Relaxed structures: Pt5NiGe3Si

A uniaxial stress strained Pt5NiGe3Si along [100]. Positive strain is tensile. Indices refer to the conventional cell of the ordered crystal (Amm2). The atoms and the rest of the lattice relaxed, so that the only stress is the imposed one.

Pt5NiGe3Si (Amm2), -1% uniaxial strain along [100], relaxed in PBEsol:
{"group": "Amm2", "cell": {"a": 7.291, "b": 3.48, "c": 11.992}, "sites": [["Ge", "2a", 0, 0, 0.2453], ["Ge", "4c", 0.2673, 0, 0.4984], ["Ni", "2b", 0.5, 0, 0.9665], ["Pt", "2a", 0, 0, 0.033], ["Pt", "4c", 0.202, 0, 0.841], ["Pt", "4c", 0.315, 0, 0.1598], ["Si", "2b", 0.5, 0, 0.7567]]}

Pt5NiGe3Si (Amm2), -2% uniaxial strain along [100], relaxed in PBEsol:
{"group": "Amm2", "cell": {"a": 7.217, "b": 3.497, "c": 12.044}, "sites": [["Ge", "2a", 0, 0, 0.2457], ["Ge", "4c", 0.2673, 0, 0.4984], ["Ni", "2b", 0.5, 0, 0.9675], ["Pt", "2a", 0, 0, 0.0323], ["Pt", "4c", 0.2021, 0, 0.8411], ["Pt", "4c", 0.3143, 0, 0.1599], ["Si", "2b", 0.5, 0, 0.7558]]}

Pt5NiGe3Si (Amm2), -3% uniaxial strain along [100], relaxed in PBEsol:
{"group": "Amm2", "cell": {"a": 7.144, "b": 3.515, "c": 12.099}, "sites": [["Ge", "2a", 0, 0, 0.2463], ["Ge", "4c", 0.2674, 0, 0.4983], ["Ni", "2b", 0.5, 0, 0.9687], ["Pt", "2a", 0, 0, 0.0315], ["Pt", "4c", 0.2023, 0, 0.8412], ["Pt", "4c", 0.3136, 0, 0.1599], ["Si", "2b", 0.5, 0, 0.7546]]}

Pt5NiGe3Si (Amm2), -3% uniaxial strain along [100], other dimensions held, relaxed in PBEsol:
{"group": "Amm2", "cell": {"a": 7.144, "b": 3.463, "c": 11.945}, "sites": [["Ge", "2a", 0, 0, 0.2456], ["Ge", "4c", 0.2685, 0, 0.4985], ["Ni", "2b", 0.5, 0, 0.9669], ["Pt", "2a", 0, 0, 0.0324], ["Pt", "4c", 0.2016, 0, 0.8411], ["Pt", "4c", 0.3141, 0, 0.1598], ["Si", "2b", 0.5, 0, 0.7563]]}
